Relaxed structures: CsICl2

Films of CsICl2 with (11-20) faces were cut to different thicknesses. Each has the bulk's composition, and bare surfaces. The in-plane lattice was held at the bulk's, and all atoms relaxed.

The (11-20) surface of CsICl2 (R-3m), 6.0 Å film, relaxed in LDA (VASP):
8
Lattice="5.3035 0 0 -1.5208 7.8745 0 0 0 16.0084" pbc="T T F"
I 2.652 0 6.312
Cl 4.472 1.772 6.359
Cl -0.69 6.102 6.359
Cs 1.891 3.937 6.856
Cs 0 0 9.152
Cl 2.723 2.165 9.649
Cl 1.06 5.71 9.649
I -0.76 3.937 9.696

The (11-20) surface of CsICl2 (R-3m), 9.0 Å film, relaxed in LDA (VASP):
12
Lattice="5.3035 0 0 -1.5208 7.8745 0 0 0 19.0168" pbc="T T F"
I 2.652 0 6.412
Cl 4.513 1.727 6.46
Cl -0.73 6.148 6.46
Cs 1.891 3.937 6.63
Cs 0 0 9.508
Cl 2.647 2.266 9.508
I -0.76 3.937 9.508
Cl 1.135 5.609 9.508
Cs 1.891 3.937 12.387
I 2.652 0 12.605
Cl 4.513 1.727 12.557
Cl -0.73 6.148 12.557

The (11-20) surface of CsICl2 (R-3m), 12.0 Å film, relaxed in LDA (VASP):
16
Lattice="5.3035 0 0 -1.5208 7.8745 0 0 0 22.0252" pbc="T T F"
I 2.652 0 6.387
Cl 4.501 1.74 6.434
Cl -0.718 6.135 6.434
Cs 1.891 3.937 6.671
Cs 0 0 9.386
I -0.76 3.937 9.548
Cl 2.633 2.282 9.553
Cl 1.149 5.592 9.553
I 2.652 0 12.477
Cl 4.562 1.655 12.472
Cl -0.779 6.22 12.472
Cs 1.891 3.937 12.639
Cs 0 0 15.354
Cl 2.694 2.198 15.591
I -0.76 3.937 15.638
Cl 1.089 5.677 15.591

The (11-20) surface of CsICl2 (R-3m), 15.0 Å film, relaxed in LDA (VASP):
20
Lattice="5.3035 0 0 -1.5208 7.8745 0 0 0 25.0336" pbc="T T F"
I 2.652 0 6.397
Cl 4.504 1.736 6.444
Cl -0.722 6.139 6.444
Cs 1.891 3.937 6.661
Cs 0 0 9.422
Cl 2.644 2.27 9.536
I -0.76 3.937 9.537
Cl 1.138 5.605 9.536
I 2.652 0 12.517
Cl 4.577 1.636 12.517
Cs 1.891 3.937 12.517
Cl -0.794 6.238 12.517
Cl 2.644 2.27 15.497
I -0.76 3.937 15.497
Cl 1.138 5.605 15.497
Cs 0 0 15.612
Cs 1.891 3.937 18.373
I 2.652 0 18.637
Cl 4.504 1.736 18.59
Cl -0.722 6.139 18.59
